Relaxed structures: Ag3PO4

In Ag3PO4, every P atom was replaced by N or As. Each began in the structure of Ag3PO4, and the atoms and the lattice relaxed within its symmetry.

Ag3PO4 (P-43n), relaxed in r2SCAN (VASP):
{"group": "P-43n", "cell": {"a": 6.016}, "sites": [["Ag", "6d", 0, 0.5, 0.25], ["O", "8e", 0.1486, 0.1486, 0.8514], ["P", "2a", 0, 0, 0]]}

Ag3NO4 (P-43n), unstable to distortion according to a learned potential, relaxed in r2SCAN (VASP):
{"group": "P-43n", "cell": {"a": 5.848}, "sites": [["Ag", "6d", 0, 0.5, 0.25], ["N", "2a", 0, 0, 0], ["O", "8e", 0.1374, 0.1374, 0.8626]]}

Ag3NO4 (P-43n), unstable to distortion according to a learned potential, relaxed in PBEsol (VASP):
{"group": "P-43n", "cell": {"a": 5.796}, "sites": [["Ag", "6d", 0, 0.5, 0.25], ["N", "2a", 0, 0, 0], ["O", "8e", 0.1387, 0.1387, 0.8613]]}

Ag3AsO4 (P-43n), held on the lattice of Ag3PO4, relaxed in r2SCAN (VASP):
{"group": "P-43n", "cell": {"a": 6.016}, "sites": [["Ag", "6d", 0, 0.5, 0.25], ["As", "2a", 0, 0, 0], ["O", "8e", 0.1633, 0.1633, 0.8367]]}

Ag3AsO4 (P-43n), held on the lattice of Ag3PO4, relaxed in PBEsol (VASP):
{"group": "P-43n", "cell": {"a": 5.972}, "sites": [["Ag", "6d", 0, 0.5, 0.25], ["As", "2a", 0, 0, 0], ["O", "8e", 0.1665, 0.1665, 0.8335]]}
